Ag2ZnSnTe4 (I-42m)

Ag2ZnSnTe4 was built from Cu2ZnSnSe4 (I-42m) by replacing Se by Te, then replacing Cu by Ag.

Structure relaxed by PBEsol in the program Quantum ESPRESSO. Relaxed separately: the machine-learned potential PET-MAD-S 1.6.

Computing times, on virtual CPUs of a shared Intel Xeon (Granite Rapids) server
Method | k-points | One run
PBEsol (Quantum ESPRESSO) | 7×7×7 | 6.4 min on 8 CPUs
PET-MAD-S 1.6 | n/a | under 1 s on 1 CPU
One run is the wall time to compute the 8-atom cell from scratch, at fixed geometry with those k-points, plus any analysis of its bands, orbitals and charges, which differs between methods.

The density of states is a broadened average over interpolated bands, and can be 20% or more from the value at the Fermi level itself.

data_Ag2ZnSnTe4
_symmetry_space_group_name_H-M 'I-42m'
_symmetry_Int_Tables_number 121
_cell_length_a 6.241
_cell_length_b 6.241
_cell_length_c 12.842
_cell_angle_alpha 90
_cell_angle_beta 90
_cell_angle_gamma 90
loop_
_atom_site_label
_atom_site_fract_x
_atom_site_fract_y
_atom_site_fract_z
Ag1 0 0.5 0.25
Zn1 0 0 0
Te1 0.2605 0.2605 0.3747
Sn1 0 0 0.5

Formation energy (eV/atom): PBEsol gives −0.133, PET-MAD-S 1.6 gives −0.275
Volume per atom (Å³): PBEsol gives 31.26, PET-MAD-S 1.6 gives 32.30
Bulk modulus (GPa): PET-MAD-S 1.6 gives 43
Density of states at E_F (states/eV per atom): PBEsol gives 0.07
Shear modulus (GPa): PET-MAD-S 1.6 gives 15
Debye temperature from elasticity (K): PET-MAD-S 1.6 gives 169
Highest phonon at Γ (cm⁻¹): PET-MAD-S 1.6 gives 188

It has no band gap in PBEsol, and the states at the Fermi level are mainly Te p.

At 0 K, local-orbital revPBE+D3(BJ) in the program CP2K finds no imaginary vibration at the zone centre.